Monoclinic Pb2SSe from first principles

Pb2SSe was built from Pb2SSe (C2/m; itself made from PbS by substitution) by rearranging the S and Se atoms into a pattern of space group C2/c.

Method
LDA: plane-wave DFT (VASP), gave the structure
PBEsol0: hybrid DFT (VASP), at the LDA geometry
PET-OMat-S: machine-learned potential, relaxed for itself

Computing times, on virtual CPUs of a shared server
Method | k-points | One run
LDA (VASP) | 4×4×4 | 2.7 min on 6 CPUs
PBEsol0 (VASP) | 2×2×2 | 8.4 min on 2 CPUs
PET-OMat-S | n/a | under 1 s on 1 CPU
One run is the wall time to compute the 16-atom cell from scratch, at fixed geometry with those k-points, plus any analysis of its bands, orbitals and charges, which differs between methods.

Spin-orbit coupling is left out of the properties listed below, though the crystal holds Pb. The formation energy's elemental references include the S8 molecule.

Structure
The crystal is monoclinic, C2/c (No. 15), with a = 14.575 Å, b = 8.411 Å, c = 7.292 Å, β = 109.4°. Its sites are S 8f (0.1261, 0.124, 0.507); Se 8f (0.3762, 0.125, 0.008); Pb 8f (0.2480, 0.126, 0.258), 4e (0, 0.116, 3/4), 4e (0, 0.364, 1/4).

Stability
At 0 K, PET-OMat-S finds no imaginary vibration at the zone centre. In LDA another ordering, of space group C2/m, lies 2 meV/atom lower.

Properties
Property | LDA | PBEsol0 | PET-OMat-S
Band gap (eV) | 0.06 | 1.22 | n/a
Formation energy (eV/atom) | −0.567 | n/a | −0.554
Volume per atom (Å³) | 26.35 | n/a | 28.52
Bulk modulus (GPa) | n/a | n/a | 49

The LDA gap is so narrow that the bands may be crossed or inverted.

Experiment
The measured band gap is 0.325 eV at 300 K (quoted by Dudarev, 2023; on samples of about this composition whose sites are disordered), while PBEsol0 gives 1.22 eV.